Relaxed structures: CsPb2F5

One point defect at a time was put into CsPb2F5: F vacancy (2-fold site); Pb vacancy; O interstitial. The perfect cell has 32 atoms. Its lattice was held, and the atoms relaxed.

A neutral F vacancy (2-fold site) in CsPb2F5 (I4/mmm), 32-atom cell, spin-polarized, relaxed in HSE06:
{"group": "I4/mmm", "cell": {"a": 6.734, "c": 29.405}, "sites": [["Cs", "4c", 0, 0.5, 0], ["Cs", "4e", 0, 0, 0.2505], ["F", "2a", 0, 0, 0], ["F", "4d", 0, 0.5, 0.25], ["F", "16m", 0.2478, 0.2478, 0.065], ["F", "16m", 0.248, 0.248, 0.1828], ["Pb", "4e", 0, 0, 0.0788], ["Pb", "4e", 0, 0, 0.4288], ["Pb", "8g", 0, 0.5, 0.1714]]}

A neutral F vacancy (2-fold site) in CsPb2F5 (I4/mmm), 32-atom cell, spin-polarized, relaxed in PBEsol:
{"group": "I4/mmm", "cell": {"a": 6.667, "c": 27.888}, "sites": [["Cs", "4c", 0, 0.5, 0], ["Cs", "4e", 0, 0, 0.2508], ["F", "2a", 0, 0, 0], ["F", "4d", 0, 0.5, 0.25], ["F", "16m", 0.2469, 0.2469, 0.1807], ["F", "16m", 0.2481, 0.2481, 0.0674], ["Pb", "4e", 0, 0, 0.0832], ["Pb", "4e", 0, 0, 0.4232], ["Pb", "8g", 0, 0.5, 0.1672]]}

A neutral F vacancy (2-fold site) in CsPb2F5 (I4/mmm), 32-atom cell, spin-polarized, relaxed in r2SCAN:
{"group": "I4/mmm", "cell": {"a": 6.69, "c": 27.689}, "sites": [["Cs", "4c", 0, 0.5, 0], ["Cs", "4e", 0, 0, 0.251], ["F", "2a", 0, 0, 0], ["F", "4d", 0, 0.5, 0.25], ["F", "16m", 0.2468, 0.2468, 0.1804], ["F", "16m", 0.2477, 0.2477, 0.068], ["Pb", "4e", 0, 0, 0.0843], ["Pb", "4e", 0, 0, 0.4229], ["Pb", "8g", 0, 0.5, 0.1663]]}

A neutral F vacancy (2-fold site) in CsPb2F5 (I4/mmm), 32-atom cell, spin-polarized, relaxed in r2SCAN+rVV10:
{"group": "I4/mmm", "cell": {"a": 6.648, "c": 26.922}, "sites": [["Cs", "4c", 0, 0.5, 0], ["Cs", "4e", 0, 0, 0.2511], ["F", "2a", 0, 0, 0], ["F", "4d", 0, 0.5, 0.25], ["F", "16m", 0.2466, 0.2466, 0.1797], ["F", "16m", 0.2475, 0.2475, 0.0687], ["Pb", "4e", 0, 0, 0.0866], ["Pb", "4e", 0, 0, 0.4208], ["Pb", "8g", 0, 0.5, 0.1641]]}

A neutral Pb vacancy in CsPb2F5 (I4/mmm), 32-atom cell, relaxed in HSE06:
31
Lattice="4.7618 4.7618 0 4.7618 -4.7618 0 0 -4.7618 -14.7025" pbc="T T T"
F 7.13 -6.593 -14.536
F 2.368 -4.381 -12.858
F 4.694 -6.636 -12.75
F 4.803 -1.875 -12.75
F 7.13 -4.265 -12.675
Pb 2.368 -1.966 -12.426
Pb 7.13 -1.935 -12.311
Pb 4.769 -5.142 -9.553
Pb 4.729 -0.38 -9.553
F 4.753 -7.514 -9.223
F 2.368 -5.243 -9.245
F 7.13 -5.206 -9.205
F 4.744 -2.752 -9.223
Cs 2.368 -2.788 -7.26
Cs 7.13 -2.842 -7.32
F 4.837 -5.145 -7.244
F 4.661 -0.383 -7.244
F 4.875 -2.692 -5.367
F 7.13 -0.509 -5.426
F 4.622 2.07 -5.367
Pb 4.587 -5.249 -4.875
Pb 4.91 -0.488 -4.875
F 2.368 -1.286 -4.39
F 7.13 0.958 -2.596
F 4.418 -1.736 -2.374
F 5.079 3.025 -2.374
Pb 2.368 -1.791 -2.324
F 2.368 0.207 -1.96
F 2.368 -2.075 -0.207
Cs 4.697 -4.276 -0.112
Cs 4.801 0.485 -0.112

A neutral Pb vacancy in CsPb2F5 (I4/mmm), 32-atom cell, relaxed in PBEsol:
31
Lattice="4.7139 4.7139 0 4.7139 -4.7139 0 0 -4.7139 -13.9439" pbc="T T T"
F 7.058 -6.53 -13.731
F 2.344 -4.434 -12.147
F 4.665 -6.532 -11.929
F 4.737 -1.819 -11.929
F 7.058 -4.355 -11.725
Pb 2.344 -2.051 -11.613
Pb 7.058 -1.957 -11.455
Pb 4.768 -5.011 -9.269
Pb 4.634 -0.297 -9.269
F 2.344 -5.283 -9.09
F 4.707 -7.35 -8.898
F 4.695 -2.636 -8.898
F 7.058 -5.152 -8.762
Cs 7.058 -2.755 -6.999
Cs 2.344 -2.748 -6.958
F 4.757 -5.024 -6.942
F 4.645 -0.31 -6.942
F 7.058 -0.464 -5.203
F 4.799 -2.652 -5.099
F 4.602 2.062 -5.099
Pb 4.544 -5.11 -4.604
Pb 4.858 -0.396 -4.604
F 2.344 -1.201 -4.258
F 7.058 0.875 -2.56
Pb 2.344 -1.812 -2.199
F 4.415 -1.762 -2.203
F 4.987 2.952 -2.203
F 2.344 0.197 -1.783
F 2.344 -2.189 -0.088
Cs 4.615 -4.292 -0.018
Cs 4.787 0.422 -0.018

A neutral Pb vacancy in CsPb2F5 (I4/mmm), 32-atom cell, relaxed in r2SCAN:
31
Lattice="4.7307 4.7307 0 4.7307 -4.7307 0 0 -4.7307 -13.8447" pbc="T T T"
F 7.083 -6.762 -13.626
F 2.352 -4.566 -11.97
F 4.667 -6.69 -11.868
F 4.769 -1.959 -11.868
F 7.083 -4.462 -11.773
Pb 2.352 -2.14 -11.507
Pb 7.083 -2.086 -11.342
Pb 4.75 -4.94 -9.222
Pb 4.685 -0.209 -9.222
F 2.352 -5.136 -8.888
F 4.69 -7.273 -8.84
F 7.083 -5.062 -8.778
F 4.746 -2.542 -8.84
F 4.784 -4.953 -6.896
Cs 2.352 -2.66 -6.927
Cs 7.083 -2.716 -6.933
F 4.651 -0.222 -6.896
F 7.083 -0.392 -5.153
F 4.818 -2.551 -5.065
F 4.618 2.18 -5.065
Pb 4.555 -5.056 -4.55
Pb 4.881 -0.325 -4.55
F 2.352 -1.251 -4.224
F 7.083 0.826 -2.533
Pb 2.352 -1.878 -2.186
F 4.413 -1.86 -2.182
F 5.022 2.871 -2.182
F 2.352 0.134 -1.814
F 2.352 -2.21 -0.069
Cs 4.652 -4.366 -0.03
Cs 4.783 0.365 -0.03

A neutral Pb vacancy in CsPb2F5 (I4/mmm), 32-atom cell, relaxed in r2SCAN+rVV10:
31
Lattice="4.7008 4.7008 0 4.7008 -4.7008 0 0 -4.7008 -13.4609" pbc="T T T"
F 7.038 -6.787 -13.265
F 2.337 -4.595 -11.605
F 4.636 -6.702 -11.531
F 7.038 -4.49 -11.454
F 4.739 -2.001 -11.531
Pb 2.337 -2.188 -11.147
Pb 7.038 -2.139 -10.955
Pb 4.711 -4.853 -9.037
Pb 4.665 -0.152 -9.037
F 4.635 -7.174 -8.62
F 2.337 -5.052 -8.624
F 7.038 -4.974 -8.586
F 4.74 -2.473 -8.62
Cs 2.337 -2.592 -6.769
F 4.767 -4.877 -6.717
Cs 7.038 -2.68 -6.721
F 4.609 -0.176 -6.717
F 7.038 -0.333 -5.036
F 4.768 -2.508 -4.907
F 4.608 2.193 -4.907
Pb 4.523 -4.958 -4.389
Pb 4.853 -0.257 -4.389
F 2.337 -1.219 -4.143
F 7.038 0.775 -2.476
Pb 2.337 -1.894 -2.128
F 4.395 -1.913 -2.095
F 4.981 2.788 -2.095
F 2.337 0.121 -1.77
Cs 4.614 -4.379 -0.027
F 2.337 -2.228 -0.019
Cs 4.761 0.321 -0.027

A neutral O interstitial in CsPb2F5 (I4/mmm), 32-atom cell, relaxed in HSE06:
33
Lattice="4.7618 4.7618 0 4.7618 -4.7618 0 0 -4.7618 -14.7025" pbc="T T T"
Cs 4.752 -9.443 -14.595
Cs 4.752 -4.166 -14.477
F 2.585 -2.105 -14.475
F 6.919 -2.105 -14.475
F 4.752 -6.721 -12.734
F 2.415 -4.523 -12.661
F 7.088 -4.523 -12.661
Pb 2.269 -2.086 -12.228
Pb 7.234 -2.086 -12.228
F 4.752 -1.755 -12.166
Pb 4.752 -0.45 -9.846
Pb 4.752 -5.117 -9.643
F 4.752 -7.466 -9.472
F 2.339 -5.3 -9.409
F 7.164 -5.3 -9.409
F 4.752 -2.649 -9.208
F 4.752 -5.178 -7.485
Cs 2.318 -2.816 -7.357
Cs 7.185 -2.816 -7.357
F 4.752 -0.365 -7.201
F 4.752 -2.566 -5.413
F 4.752 1.636 -5.301
F 2.618 -0.598 -5.195
F 6.885 -0.598 -5.195
Pb 4.752 -0.441 -5.111
Pb 4.752 -4.995 -4.391
O 4.752 -0.747 -3.13
F 3.244 -3.93 -2.861
F 6.259 -3.93 -2.861
F 4.752 3.132 -2.6
Pb 2.829 -1.786 -2.25
Pb 6.674 -1.786 -2.25
F 4.752 -2.089 -0.994

A neutral O interstitial in CsPb2F5 (I4/mmm), 32-atom cell, relaxed in PBEsol:
33
Lattice="4.7139 4.7139 0 4.7139 -4.7139 0 0 -4.7139 -13.9439" pbc="T T T"
Cs 9.418 -4.694 -13.862
F 2.15 -6.799 -13.795
F 7.258 -6.799 -13.795
Cs 4.704 -4.13 -13.829
F 4.704 -6.575 -12.04
F 2.331 -4.49 -11.954
F 7.076 -4.49 -11.954
F 4.704 -1.863 -11.581
Pb 2.238 -2.111 -11.515
Pb 7.169 -2.111 -11.515
Pb 4.704 -0.358 -9.447
Pb 4.704 -4.973 -9.231
F 4.704 -7.343 -9.06
F 2.318 -5.214 -8.967
F 7.09 -5.214 -8.967
F 4.704 -2.572 -8.773
F 4.704 -5.034 -7.048
Cs 2.337 -2.752 -6.987
Cs 7.071 -2.752 -6.987
F 4.704 -0.308 -6.915
F 4.704 1.807 -5.091
F 2.556 -0.512 -4.993
F 6.852 -0.512 -4.993
F 4.704 -2.5 -4.938
Pb 4.704 -0.306 -4.803
Pb 4.704 -5.03 -4.182
O 4.704 -0.531 -2.81
F 1.537 0.573 -2.564
F 7.871 0.573 -2.564
F 4.704 2.914 -2.403
Pb 2.759 -1.87 -2.187
Pb 6.649 -1.87 -2.187
F 4.704 -2.149 -0.945

A neutral O interstitial in CsPb2F5 (I4/mmm), 32-atom cell, relaxed in r2SCAN:
33
Lattice="4.7307 4.7307 0 4.7307 -4.7307 0 0 -4.7307 -13.8447" pbc="T T T"
Cs 4.721 -4.191 -13.734
F 2.511 -2.163 -13.678
F 6.931 -2.163 -13.678
Cs 4.721 -0.027 -13.749
F 4.721 -6.742 -11.965
F 2.354 -4.594 -11.856
F 7.088 -4.594 -11.856
F 4.721 -1.965 -11.524
Pb 2.245 -2.197 -11.403
Pb 7.196 -2.197 -11.403
Pb 4.721 -0.306 -9.413
Pb 4.721 -4.93 -9.212
F 4.721 -7.294 -8.981
F 2.32 -5.144 -8.895
F 7.121 -5.144 -8.895
F 4.721 -2.503 -8.73
F 4.721 -4.98 -7.04
Cs 2.351 -2.713 -6.938
Cs 7.09 -2.713 -6.938
F 4.721 -0.274 -6.866
F 2.582 -0.447 -4.967
F 6.859 -0.447 -4.967
F 4.721 1.847 -5.048
F 4.721 -2.458 -4.851
Pb 4.721 -0.26 -4.76
Pb 4.721 -5.049 -4.156
O 4.721 -0.491 -2.778
F 1.528 0.561 -2.536
F 7.913 0.561 -2.536
F 4.721 2.915 -2.385
Pb 2.778 -1.905 -2.182
Pb 6.663 -1.905 -2.182
F 4.721 -2.213 -0.978

A neutral O interstitial in CsPb2F5 (I4/mmm), 32-atom cell, relaxed in r2SCAN+rVV10:
33
Lattice="4.7008 4.7008 0 4.7008 -4.7008 0 0 -4.7008 -13.4609" pbc="T T T"
Cs 4.691 -4.21 -13.361
F 2.482 -2.179 -13.312
F 6.9 -2.179 -13.312
Cs 4.691 -0.066 -13.35
F 4.691 -6.772 -11.627
F 2.335 -4.607 -11.506
F 7.046 -4.607 -11.506
F 4.691 -2.06 -11.225
Pb 2.234 -2.237 -11.038
Pb 7.148 -2.237 -11.038
Pb 4.691 -0.242 -9.213
Pb 4.691 -4.84 -9.01
F 4.691 -7.21 -8.722
F 2.302 -5.036 -8.644
F 7.079 -5.036 -8.644
F 4.691 -2.441 -8.507
F 4.691 -4.889 -6.835
Cs 2.354 -2.645 -6.75
Cs 7.028 -2.645 -6.75
F 4.691 -0.231 -6.718
F 2.556 -0.367 -4.863
F 6.826 -0.367 -4.863
F 4.691 1.921 -4.945
F 4.691 -2.407 -4.646
Pb 4.691 -0.187 -4.618
Pb 4.691 -5.021 -4.051
O 4.691 -0.412 -2.651
F 1.566 0.447 -2.39
F 7.816 0.447 -2.39
F 4.691 2.824 -2.302
Pb 2.742 -1.944 -2.169
Pb 6.639 -1.944 -2.169
F 4.691 -2.262 -0.994
